Relaxed structures: InGaO3

Superlattices of InGaO3 and ScGaO3 were built with (0001) interfaces. Each has n planes of In and then n of Sc, and n was varied. Each stands free: its atoms and lattice relaxed, so the two kinds of layer share one in-plane lattice. The two pure crystals are given unstrained, in the same structure.

ScInGa2O6 (R3), 1 + 1 superlattice, relaxed in PBEsol (VASP):
{"group": "R3", "cell": {"a": 5.221, "c": 13.786}, "sites": [["Ga", "3a", 0, 0, 0.1464], ["Ga", "3a", 0, 0, 0.6442], ["In", "3a", 0, 0, 0.3626], ["O", "9b", 0.0173, 0.3776, 0.9135], ["O", "9b", 0.0225, 0.6319, 0.4155], ["Sc", "3a", 0, 0, 0.8598]]}

ScInGa2O6 (R3), 2 + 2 superlattice, relaxed in PBEsol (VASP):
{"group": "R3", "cell": {"a": 5.222, "c": 27.55}, "sites": [["Ga", "3a", 0, 0, 0.0729], ["Ga", "3a", 0, 0, 0.3219], ["Ga", "3a", 0, 0, 0.5725], ["Ga", "3a", 0, 0, 0.8232], ["In", "3a", 0, 0, 0.4319], ["In", "3a", 0, 0, 0.6807], ["O", "9b", 0.0435, 0.693, 0.2896], ["O", "9b", 0.0477, 0.3542, 0.5406], ["O", "9b", 0.0546, 0.3522, 0.0405], ["O", "9b", 0.0582, 0.7019, 0.7916], ["Sc", "3a", 0, 0, 0.181], ["Sc", "3a", 0, 0, 0.9291]]}
